Crystal record: Cd6ZnSeTe6 (Cm)

The starting structure is that of CdTe (F-43m), with 1/7 of the Te replaced by Se and 1/7 of the Cd replaced by Zn in one ordered arrangement.

We optimised the atoms and lattice with plane-wave r2SCAN in VASP, keeping the symmetry. We then ran the hybrid HSE06@PBE (GPAW) on the result. For comparison we relaxed it with PBE (VASP).

Computing times, on virtual CPUs of a shared server
Method | k-points | One run
r2SCAN (VASP) | 6×6×3 | not given
r2SCAN (GPAW) | 6×6×3 | 70 min on 8 CPUs
PBE (VASP) | 6×6×3 | not given
MS2 (VASP) | 6×6×3 | not given
HSE06@PBE (GPAW) | 3×3×2 | 14 min on 6 CPUs
One run is the wall time to compute the 14-atom cell from scratch, at fixed geometry with those k-points, plus any analysis of its bands, orbitals and charges, which differs between methods.

Spin-orbit coupling is left out of the properties listed below, though the crystal holds Te.

data_Cd6ZnSeTe6
_symmetry_space_group_name_H-M 'Cm'
_symmetry_Int_Tables_number 8
_cell_length_a 19.827
_cell_length_b 4.547
_cell_length_c 11.156
_cell_angle_alpha 90
_cell_angle_beta 112.08
_cell_angle_gamma 90
loop_
_atom_site_label
_atom_site_fract_x
_atom_site_fract_y
_atom_site_fract_z
Zn1 0.9994 0 0.9964
Se1 0.714 0 0.3968
Cd1 0.2879 0 0.8625
Cd2 0.5712 0 0.719
Cd3 0.8521 0 0.5648
Cd4 0.1481 0 0.4243
Cd5 0.4309 0 0.28
Cd6 0.7102 0 0.1547
Te1 0.2829 0 0.1121
Te2 0.5649 0 0.9688
Te3 0.8632 0 0.8269
Te4 0.1442 0 0.6762
Te5 0.4274 0 0.5307
Te6 0.0036 0 0.2368

Band gap (eV): r2SCAN gives 1.11, HSE06@PBE gives 1.33, PBE gives 0.54
Formation energy (eV/atom): r2SCAN gives −0.584, PBE gives −0.476
Volume per atom (Å³): r2SCAN gives 33.28, PBE gives 34.26
Harmonic-mean electron mass (m_e): r2SCAN gives 0.092, PBE gives 0.053

In r2SCAN the gap is direct; the valence edge is mainly Te p; the conduction edge is mainly Cd s and Te s.

At 0 K, the machine-learned potential PET-OMAD-S finds no imaginary vibration in a supercell of 28 atoms.